Crystal record: Pd4Ag5 (Immm)

This crystal was derived from Pd4Cu5 (Immm) by replacing Cu by Ag.

Method
Structure relaxed by PBEsol in our DFT code. Also run on that structure: HLE17 (VASP). Relaxed separately: the hybrid HSE06 (our DFT code) and the machine-learned potential MACE-MPA-0.

Computing times, on virtual CPUs of a shared AMD EPYC server
Method | k-points | One run
PBEsol (our DFT code) | 11×11×11 | 88 s on 2 CPUs
HLE17 (VASP) | 11×11×11 | not given
r2SCAN (our DFT code) | 11×11×11 | 94 s on 2 CPUs
HSE06 (our DFT code) | 10×10×10 | 93 s on 16 CPUs
HSEsol (our DFT code) | 10×10×10 | 1.7 min on 16 CPUs
MACE-MPA-0 | n/a | under 1 s on 1 CPU
One run is the wall time to compute the 9-atom cell from scratch, at fixed geometry with those k-points, plus any analysis of its bands, orbitals and charges, which differs between methods.

HSE06 tends to make a metal's bands too wide and its moments too large, so a GGA is often nearer to measurement. HLE17 is the meta-GGA TPSS with its exchange raised by a quarter and its correlation halved, for band gaps. The density of states is a broadened average over interpolated bands, and can be 20% or more from the value at the Fermi level itself.

Structure
The crystal is orthorhombic (Immm). Its primitive cell in POSCAR format:
Pd4Ag5
1.0
2.8183 0 0
-1.4091 4.2193 5.9098
1.4091 -4.2193 5.9098
Ag Pd
5 4
Direct
0 0 0
0.3305 0.3305 0.6695
0.6695 0.6695 0.3305
0 0.3313 0.3313
0 0.6687 0.6687
0.3327 0.6642 0.9988
0.6673 0.3358 0.0012
0.6673 0.9988 0.6642
0.3327 0.0012 0.3358

Properties
Property | Method and value
Formation energy (eV/atom) | PBEsol gives −0.044, HSE06 gives −0.110, MACE-MPA-0 gives −0.047
Volume per atom (Å³) | PBEsol gives 15.62, HSE06 gives 16.36, MACE-MPA-0 gives 16.76
Bulk modulus (GPa) | PBEsol gives 153, MACE-MPA-0 gives 110
Density of states at E_F (states/eV per atom) | PBEsol gives 0.46, HSE06 gives 0.23, HLE17 gives 0.25
Shear modulus (GPa) | PBEsol gives 50, MACE-MPA-0 gives 39
Debye temperature from elasticity (K) | PBEsol gives 282, MACE-MPA-0 gives 252
Highest phonon at Γ (cm⁻¹) | PBEsol gives 187, MACE-MPA-0 gives 159

It has no band gap in PBEsol, and the states at the Fermi level are mainly Pd d. It has none in HSE06 or HSEsol either.

Stability
At 0 K, PBEsol finds no imaginary vibration at the zone centre.